Orthorhombic WMoPt2Al4 from first principles

This crystal was built from TiMoPt2Al4 (Pmmm; itself made from TiMoAl6 by substitution) by replacing Ti by W.

How was it computed?
We optimised the atoms and lattice with plane-wave r2SCAN in our DFT code, keeping the symmetry. For comparison we relaxed it with the hybrid HSE06 (our DFT code) and PBEsol (our DFT code).

Computing times, on virtual CPUs of a shared AMD EPYC server
Method | k-points | One run
r2SCAN (our DFT code) | 11×10×5 | 66 s on 1 CPU
r2SCAN (VASP) | 11×10×5 | not given
PBEsol (our DFT code) | 11×10×5 | 43 s on 1 CPU
r2SCAN+SOC (our DFT code) | 11×10×5 | 69 s on 2 CPUs
HSE06 (our DFT code) | 9×8×4 | 52 s on 4 CPUs
HSEsol (our DFT code) | 9×8×4 | 54 s on 4 CPUs
PBEsol+DMFT (w2dynamics) | 10×10×4 | not given
One run is the wall time to compute the 8-atom cell from scratch, at fixed geometry with those k-points, plus any analysis of its bands, orbitals and charges, which differs between methods. DMFT's k-points and times are for primitive cells, which can have fewer atoms, and one run covers its bands and all the iterations of its loop.

HSE06 tends to make a metal's bands too wide and its moments too large, so a GGA is often nearer to measurement. The density of states is a broadened average over interpolated bands, and can be 20% or more from the value at the Fermi level itself.

Where are the atoms?
data_WMoPt2Al4
_symmetry_space_group_name_H-M 'Pmmm'
_symmetry_Int_Tables_number 47
_cell_length_a 3.717
_cell_length_b 3.747
_cell_length_c 8.549
_cell_angle_alpha 90
_cell_angle_beta 90
_cell_angle_gamma 90
loop_
_atom_site_label
_atom_site_fract_x
_atom_site_fract_y
_atom_site_fract_z
Al1 0.5 0.5 0
Al2 0 0 0.5
Al3 0.5 0 0.2453
W1 0.5 0.5 0.5
Mo1 0 0 0
Pt1 0 0.5 0.2647

What is known of its stability?
At 0 K, PBEsol finds an imaginary vibration in a supercell of 192 atoms, which may only come from too few k-points.

What does the calculation predict?
Property | r2SCAN | HSE06 | PBEsol
Formation energy (eV/atom) | −0.402 | −0.429 | −0.371
Volume per atom (Å³) | 14.88 | 14.83 | 14.75
Bulk modulus (GPa) | n/a | n/a | 192
Density of states at E_F (states/eV per atom) | 0.59 | 0.39 | 0.70
Shear modulus (GPa) | n/a | n/a | 67
Debye temperature from elasticity (K) | n/a | n/a | 337

It has no band gap in r2SCAN. It has none in HSE06 or HSEsol either. Local-orbital vdW-DF2 in the program SIESTA disagrees on the volume per atom, giving 16.25 Å³. The force field EAM has no result, as it relaxes the crystal to another structure. Dynamical mean-field theory (PBEsol+DMFT in w2dynamics; U = 3.2 eV and J = 0.53 eV on Mo d) describes the paramagnet at 600 K. Such results depend on U and J. The paramagnet is a Fermi liquid. It has a mass enhancement of 1.1 and no large unscreened d moment.